Mg3AlCd3 (Cm)

Mg3AlCd3 was derived from Mg3Al4 (C2/m; itself made from Al by substitution) by replacing 75% of the Al by Cd in an ordered pattern.

Our DFT code relaxed the cell in LDA, with our DFT code's soft PAW datasets, plane waves to 420 eV, Gaussian smearing of 0.1 eV. A copy was also relaxed with the machine-learned potential PET-OMat-S.

Computing times, on virtual CPUs of a shared Intel Xeon (Granite Rapids) server
Method | k-points | One run
LDA (our DFT code) | 13×13×4 | 5.6 min on 1 CPU
PET-OMat-S | n/a | under 1 s on 1 CPU
One run is the wall time to compute the 7-atom cell from scratch, at fixed geometry with those k-points, plus any analysis of its bands, orbitals and charges, which differs between methods.

The density of states is a broadened average over interpolated bands, and can be 20% or more from the value at the Fermi level itself.

The crystal is monoclinic (Cm). Its primitive cell in POSCAR format:
Mg3AlCd3
1.0
-1.5576 -4.8187 0.0118
1.5576 -4.8187 0.0118
0 0.7629 9.1705
Mg Cd Al
3 3 1
Direct
0.4279 0.4279 0.7086
0.5708 0.5708 0.2889
0.0004 0.0004 0
0.7142 0.7142 0.8549
0.1421 0.1421 0.5625
0.288 0.288 0.1531
0.8566 0.8566 0.432

Property | Method and value
Formation energy (eV/atom) | LDA gives −0.037, PET-OMat-S gives −0.024
Volume per atom (Å³) | LDA gives 19.67, PET-OMat-S gives 21.45
Bulk modulus (GPa) | PET-OMat-S gives 41
Density of states within 0.4 eV of E_F (states/eV per atom) | LDA gives 0.37

It has no band gap in LDA. Local-orbital PBE in the program CP2K has no result, as it failed a test of convergence.

At 0 K, PET-OMat-S finds no imaginary vibration in a supercell of 28 atoms. Its LDA energy of mixing from Mg3Al4 and Mg3Cd4 in the C2/m structure is +15 meV/atom.